Relaxed structures: LaFeO3

A uniaxial stress strained LaFeO3 along [11-20]. Positive strain is tensile. The atoms and the rest of the lattice relaxed, so that the only stress is the imposed one.

LaFeO3 (R-3c), -2% uniaxial strain along [11-20], spin-polarized, relaxed in r2SCAN:
{"group": "C2/c", "cell": {"a": 9.599, "b": 5.499, "c": 5.547, "beta": 124.18}, "sites": [["Fe", "4d", 0.25, 0.25, 0.5], ["La", "4e", 0, 0.2474, 0.75], ["O", "4e", 0, 0.1928, 0.25], ["O", "8f", 0.223, 0.4516, 0.1751]]}

LaFeO3 (R-3c), -2% uniaxial strain along [11-20], spin-polarized, relaxed in PBEsol (doubtful):
{"group": "C2/c", "cell": {"a": 9.398, "b": 5.324, "c": 5.389, "beta": 124.64}, "sites": [["Fe", "4d", 0.25, 0.25, 0.5], ["La", "4e", 0, 0.2507, 0.75], ["O", "4e", 0, 0.2632, 0.25], ["O", "8f", 0.2439, 0.0392, 0.2051]]}

LaFeO3 (R-3c), -1% uniaxial strain along [11-20], spin-polarized, relaxed in r2SCAN:
{"group": "C2/c", "cell": {"a": 9.564, "b": 5.555, "c": 5.537, "beta": 124.2}, "sites": [["Fe", "4d", 0.25, 0.25, 0.5], ["La", "4e", 0, 0.2479, 0.75], ["O", "4e", 0, 0.1861, 0.25], ["O", "8f", 0.2193, 0.4558, 0.1752]]}

LaFeO3 (R-3c), -1% uniaxial strain along [11-20], spin-polarized, relaxed in PBEsol (doubtful):
{"group": "C2/c", "cell": {"a": 9.325, "b": 5.378, "c": 5.38, "beta": 124.44}, "sites": [["Fe", "4d", 0.25, 0.25, 0.5], ["La", "4e", 0, 0.2513, 0.75], ["O", "4e", 0, 0.2835, 0.25], ["O", "8f", 0.234, 0.0331, 0.201]]}

LaFeO3 (R-3c), +1% uniaxial strain along [11-20], spin-polarized, relaxed in r2SCAN (doubtful: the cells may differ in a second way, such as a distortion that only some of them made, so their differences needn't come from the stated change):
{"group": "C2/c", "cell": {"a": 9.589, "b": 5.667, "c": 5.528, "beta": 125.19}, "sites": [["Fe", "4d", 0.25, 0.25, 0.5], ["La", "4e", 0, 0.2583, 0.75], ["O", "4e", 0, 0.1619, 0.25], ["O", "8f", 0.2018, 0.4998, 0.2016]]}

LaFeO3 (R-3c), +1% uniaxial strain along [11-20], spin-polarized, relaxed in PBEsol (doubtful):
{"group": "C2/c", "cell": {"a": 9.296, "b": 5.487, "c": 5.372, "beta": 125.25}, "sites": [["Fe", "4d", 0.25, 0.25, 0.5], ["La", "4e", 0, 0.2523, 0.75], ["O", "4e", 0, 0.1915, 0.25], ["O", "8f", 0.2194, 0.4991, 0.2184]]}

LaFeO3 (R-3c), +2% uniaxial strain along [11-20], spin-polarized, relaxed in r2SCAN (doubtful: the cells may differ in a second way, such as a distortion that only some of them made, so their differences needn't come from the stated change):
{"group": "C2/c", "cell": {"a": 9.55, "b": 5.723, "c": 5.516, "beta": 125.17}, "sites": [["Fe", "4d", 0.25, 0.25, 0.5], ["La", "4e", 0, 0.2579, 0.75], ["O", "4e", 0, 0.1608, 0.25], ["O", "8f", 0.2013, 0.498, 0.1992]]}

LaFeO3 (R-3c), +2% uniaxial strain along [11-20], spin-polarized, relaxed in PBEsol (doubtful):
{"group": "C2/c", "cell": {"a": 9.27, "b": 5.541, "c": 5.357, "beta": 125.28}, "sites": [["Fe", "4d", 0.25, 0.25, 0.5], ["La", "4e", 0, 0.2515, 0.75], ["O", "4e", 0, 0.1893, 0.25], ["O", "8f", 0.2185, 0.4994, 0.2179]]}

LaFeO3 (R-3c), +2% uniaxial strain along [11-20], other dimensions held, spin-polarized, relaxed in r2SCAN (doubtful: the cells may differ in a second way, such as a distortion that only some of them made, so their differences needn't come from the stated change):
{"group": "C2/c", "cell": {"a": 9.531, "b": 5.723, "c": 5.53, "beta": 124.27}, "sites": [["Fe", "4d", 0.25, 0.25, 0.5], ["La", "4e", 0, 0.2571, 0.75], ["O", "4e", 0, 0.1621, 0.25], ["O", "8f", 0.2024, 0.4853, 0.1878]]}

LaFeO3 (R-3c), +2% uniaxial strain along [11-20], other dimensions held, spin-polarized, relaxed in PBEsol (doubtful):
{"group": "C2/c", "cell": {"a": 9.273, "b": 5.541, "c": 5.374, "beta": 124.52}, "sites": [["Fe", "4d", 0.25, 0.25, 0.5], ["La", "4e", 0, 0.2513, 0.75], ["O", "4e", 0, 0.1909, 0.25], ["O", "8f", 0.2195, 0.4861, 0.2057]]}
